Crystal record: Mo2RhNi (Pmmn)

The starting structure is a calculated one from the Alexandria database (agm005650743).

Structure relaxed by r2SCAN in the program VASP. Relaxed separately: PBEsol (VASP) and the machine-learned potential MACE-MPA-0.

Computing times, on virtual CPUs of a shared Intel Xeon server
Method | k-points | One run
r2SCAN (VASP) | 9×7×8 | not given
r2SCAN (GPAW) | 9×7×8 | 6.6 min on 8 CPUs
PBEsol (VASP) | 9×7×8 | not given
OFR2 (VASP) | 9×7×8 | not given
MACE-MPA-0 | n/a | under 1 s on 1 CPU
One run is the wall time to compute the 8-atom cell from scratch, at fixed geometry with those k-points, plus any analysis of its bands, orbitals and charges, which differs between methods.

The properties listed below are for a state with no moment on Ni. The density of states is a broadened average over interpolated bands, and can be 20% or more from the value at the Fermi level itself. The k-mesh alone can make changes of about 3% in the density of states, so its trend here is hardly resolved.

{"space_group": "Pmmn (No. 59, origin choice 1)", "abc_angstrom": [4.353, 5.309, 4.76], "angles": [90, 90, 90], "sites": [["Ni", "2a", 0, 0, 0.3316], ["Mo", "4e", 0, 0.2457, 0.8283], ["Rh", "2b", 0, 0.5, 0.3429]]}

Property | r2SCAN | PBEsol | MACE-MPA-0
Formation energy (eV/atom) | −0.091 | −0.130 | −0.099
Volume per atom (Å³) | 13.75 | 13.51 | 14.06
Bulk modulus (GPa) | n/a | 280 | 250
Density of states at E_F (states/eV per atom) | 0.64 | 0.67 | n/a
Shear modulus (GPa) | n/a | 128 | 87
Debye temperature from elasticity (K) | n/a | 480 | 400
Highest phonon at Γ (cm⁻¹) | n/a | 257 | 210

It has no band gap in r2SCAN, and the states at the Fermi level are mainly Mo d, Rh d and Ni d.

At 0 K, PBEsol finds no imaginary vibration at the zone centre.